Relaxed structures: Ag3TiF7

A uniaxial stress strained Ag3TiF7 along [11-20]. Positive strain is tensile. Indices refer to the conventional cell of the ordered crystal (R3m). The atoms and the rest of the lattice relaxed, so that the only stress is the imposed one.

Ag3TiF7 (R3m), -2% uniaxial strain along [11-20], relaxed in r2SCAN:
{"group": "Cm", "cell": {"a": 7.789, "b": 7.055, "c": 5.286, "beta": 94.94}, "sites": [["Ag", "2a", 0.1383, 0, 0.2739], ["Ag", "4b", 0.4286, 0.2913, 0.8596], ["F", "2a", 0.3737, 0.5, 0.4775], ["F", "2a", 0.4271, 0, 0.575], ["F", "2a", 0.4296, 0, 0.1269], ["F", "4b", 0.1511, 0.2718, 0.5764], ["F", "4b", 0.1979, 0.3187, 0.1246], ["Ti", "2a", 0.1229, 0.5, 0.3788]]}

Ag3TiF7 (R3m), -2% uniaxial strain along [11-20], relaxed in PBEsol:
{"group": "Cm", "cell": {"a": 7.766, "b": 7.04, "c": 5.245, "beta": 93.87}, "sites": [["Ag", "2a", 0.1321, 0, 0.2592], ["Ag", "4b", 0.4305, 0.2947, 0.8621], ["F", "2a", 0.3718, 0.5, 0.4763], ["F", "2a", 0.4286, 0, 0.1396], ["F", "2a", 0.4333, 0, 0.595], ["F", "4b", 0.1498, 0.2655, 0.5698], ["F", "4b", 0.1989, 0.3201, 0.1184], ["Ti", "2a", 0.1227, 0.5, 0.3828]]}

Ag3TiF7 (R3m), -2% uniaxial strain along [11-20], relaxed in r2SCAN+rVV10:
{"group": "Cm", "cell": {"a": 7.738, "b": 6.995, "c": 5.252, "beta": 95.13}, "sites": [["Ag", "2a", 0.137, 0, 0.2711], ["Ag", "4b", 0.4293, 0.2927, 0.8606], ["F", "2a", 0.3749, 0.5, 0.4771], ["F", "2a", 0.4258, 0, 0.5762], ["F", "2a", 0.4281, 0, 0.1256], ["F", "4b", 0.1516, 0.2704, 0.5777], ["F", "4b", 0.1984, 0.3185, 0.1236], ["Ti", "2a", 0.1225, 0.5, 0.3793]]}

Ag3TiF7 (R3m), -1% uniaxial strain along [11-20], relaxed in r2SCAN:
{"group": "Cm", "cell": {"a": 7.744, "b": 7.127, "c": 5.278, "beta": 95.12}, "sites": [["Ag", "2a", 0.1389, 0, 0.2762], ["Ag", "4b", 0.4296, 0.2915, 0.8604], ["F", "2a", 0.3749, 0.5, 0.4787], ["F", "2a", 0.426, 0, 0.5746], ["F", "2a", 0.4277, 0, 0.1253], ["F", "4b", 0.1509, 0.2735, 0.5754], ["F", "4b", 0.1978, 0.3202, 0.1243], ["Ti", "2a", 0.1225, 0.5, 0.3782]]}

Ag3TiF7 (R3m), -1% uniaxial strain along [11-20], relaxed in PBEsol:
{"group": "Cm", "cell": {"a": 7.699, "b": 7.112, "c": 5.244, "beta": 94.45}, "sites": [["Ag", "2a", 0.1344, 0, 0.2664], ["Ag", "4b", 0.4315, 0.2956, 0.863], ["F", "2a", 0.3748, 0.5, 0.4776], ["F", "2a", 0.4267, 0, 0.1306], ["F", "2a", 0.4277, 0, 0.5843], ["F", "4b", 0.1501, 0.2703, 0.5729], ["F", "4b", 0.1991, 0.3209, 0.1209], ["Ti", "2a", 0.1217, 0.5, 0.3807]]}

Ag3TiF7 (R3m), -1% uniaxial strain along [11-20], relaxed in r2SCAN+rVV10:
{"group": "Cm", "cell": {"a": 7.696, "b": 7.066, "c": 5.242, "beta": 95.29}, "sites": [["Ag", "2a", 0.1377, 0, 0.2736], ["Ag", "4b", 0.4302, 0.2931, 0.8614], ["F", "2a", 0.376, 0.5, 0.4784], ["F", "2a", 0.4248, 0, 0.5759], ["F", "2a", 0.4263, 0, 0.1238], ["F", "4b", 0.1513, 0.272, 0.5767], ["F", "4b", 0.1984, 0.3199, 0.1233], ["Ti", "2a", 0.1221, 0.5, 0.3787]]}

Ag3TiF7 (R3m), +1% uniaxial strain along [11-20], relaxed in r2SCAN:
{"group": "Cm", "cell": {"a": 7.655, "b": 7.271, "c": 5.263, "beta": 95.46}, "sites": [["Ag", "2a", 0.1388, 0, 0.2794], ["Ag", "4b", 0.4315, 0.2915, 0.8618], ["F", "2a", 0.3772, 0.5, 0.4822], ["F", "2a", 0.4238, 0, 0.1234], ["F", "2a", 0.4246, 0, 0.5749], ["F", "4b", 0.1505, 0.2765, 0.5728], ["F", "4b", 0.1981, 0.3237, 0.1234], ["Ti", "2a", 0.122, 0.5, 0.3773]]}

Ag3TiF7 (R3m), +1% uniaxial strain along [11-20], relaxed in PBEsol:
{"group": "Cm", "cell": {"a": 7.587, "b": 7.255, "c": 5.238, "beta": 95.01}, "sites": [["Ag", "2a", 0.1364, 0, 0.2728], ["Ag", "4b", 0.4337, 0.2974, 0.865], ["F", "2a", 0.3792, 0.5, 0.4795], ["F", "2a", 0.421, 0, 0.5743], ["F", "2a", 0.4228, 0, 0.1216], ["F", "4b", 0.1504, 0.2772, 0.5755], ["F", "4b", 0.1994, 0.3236, 0.1229], ["Ti", "2a", 0.1203, 0.5, 0.3784]]}

Ag3TiF7 (R3m), +1% uniaxial strain along [11-20], relaxed in r2SCAN+rVV10:
{"group": "Cm", "cell": {"a": 7.614, "b": 7.209, "c": 5.225, "beta": 95.65}, "sites": [["Ag", "2a", 0.1378, 0, 0.277], ["Ag", "4b", 0.4322, 0.2934, 0.8628], ["F", "2a", 0.378, 0.5, 0.4821], ["F", "2a", 0.4226, 0, 0.1214], ["F", "2a", 0.4235, 0, 0.5764], ["F", "4b", 0.1507, 0.2747, 0.574], ["F", "4b", 0.1986, 0.3232, 0.1225], ["Ti", "2a", 0.1215, 0.5, 0.3778]]}

Ag3TiF7 (R3m), +2% uniaxial strain along [11-20], relaxed in r2SCAN:
{"group": "Cm", "cell": {"a": 7.614, "b": 7.343, "c": 5.256, "beta": 95.65}, "sites": [["Ag", "2a", 0.1383, 0, 0.2807], ["Ag", "4b", 0.4325, 0.291, 0.8624], ["F", "2a", 0.3782, 0.5, 0.4848], ["F", "2a", 0.4218, 0, 0.1229], ["F", "2a", 0.4242, 0, 0.5757], ["F", "4b", 0.1502, 0.2775, 0.571], ["F", "4b", 0.1985, 0.3257, 0.1227], ["Ti", "2a", 0.1219, 0.5, 0.3771]]}

Ag3TiF7 (R3m), +2% uniaxial strain along [11-20], relaxed in PBEsol:
{"group": "Cm", "cell": {"a": 7.541, "b": 7.327, "c": 5.234, "beta": 95.17}, "sites": [["Ag", "2a", 0.1365, 0, 0.274], ["Ag", "4b", 0.4348, 0.298, 0.8658], ["F", "2a", 0.381, 0.5, 0.4804], ["F", "2a", 0.4191, 0, 0.5723], ["F", "2a", 0.4208, 0, 0.1195], ["F", "4b", 0.1506, 0.2797, 0.5757], ["F", "4b", 0.1994, 0.3252, 0.1231], ["Ti", "2a", 0.1198, 0.5, 0.3778]]}

Ag3TiF7 (R3m), +2% uniaxial strain along [11-20], relaxed in r2SCAN+rVV10:
{"group": "Cm", "cell": {"a": 7.573, "b": 7.281, "c": 5.218, "beta": 95.85}, "sites": [["Ag", "2a", 0.1375, 0, 0.2784], ["Ag", "4b", 0.4332, 0.2931, 0.8635], ["F", "2a", 0.379, 0.5, 0.4846], ["F", "2a", 0.4206, 0, 0.1207], ["F", "2a", 0.4232, 0, 0.5771], ["F", "4b", 0.1504, 0.2759, 0.5722], ["F", "4b", 0.1989, 0.3251, 0.1219], ["Ti", "2a", 0.1213, 0.5, 0.3775]]}

Ag3TiF7 (R3m), +2% uniaxial strain along [11-20], other dimensions held, relaxed in r2SCAN:
{"group": "Cm", "cell": {"a": 7.699, "b": 7.343, "c": 5.27, "beta": 95.28}, "sites": [["Ag", "2a", 0.1402, 0, 0.2827], ["Ag", "4b", 0.4311, 0.2898, 0.8613], ["F", "2a", 0.3764, 0.5, 0.482], ["F", "2a", 0.4242, 0, 0.1252], ["F", "2a", 0.4262, 0, 0.5761], ["F", "4b", 0.1502, 0.2777, 0.5714], ["F", "4b", 0.1974, 0.3249, 0.1226], ["Ti", "2a", 0.1225, 0.5, 0.3768]]}

Ag3TiF7 (R3m), +2% uniaxial strain along [11-20], other dimensions held, relaxed in PBEsol:
{"group": "Cm", "cell": {"a": 7.639, "b": 7.327, "c": 5.243, "beta": 94.83}, "sites": [["Ag", "2a", 0.1375, 0, 0.275], ["Ag", "4b", 0.4337, 0.2969, 0.8652], ["F", "2a", 0.3783, 0.5, 0.479], ["F", "2a", 0.4228, 0, 0.5756], ["F", "2a", 0.4233, 0, 0.1235], ["F", "4b", 0.1501, 0.2785, 0.5741], ["F", "4b", 0.1984, 0.3246, 0.1218], ["Ti", "2a", 0.1205, 0.5, 0.3781]]}

Ag3TiF7 (R3m), +2% uniaxial strain along [11-20], other dimensions held, relaxed in r2SCAN+rVV10:
{"group": "Cm", "cell": {"a": 7.654, "b": 7.281, "c": 5.233, "beta": 95.47}, "sites": [["Ag", "2a", 0.1391, 0, 0.2798], ["Ag", "4b", 0.432, 0.2923, 0.8626], ["F", "2a", 0.3772, 0.5, 0.482], ["F", "2a", 0.4231, 0, 0.1231], ["F", "2a", 0.425, 0, 0.5774], ["F", "4b", 0.1504, 0.276, 0.5726], ["F", "4b", 0.1979, 0.3242, 0.1217], ["Ti", "2a", 0.1218, 0.5, 0.3774]]}
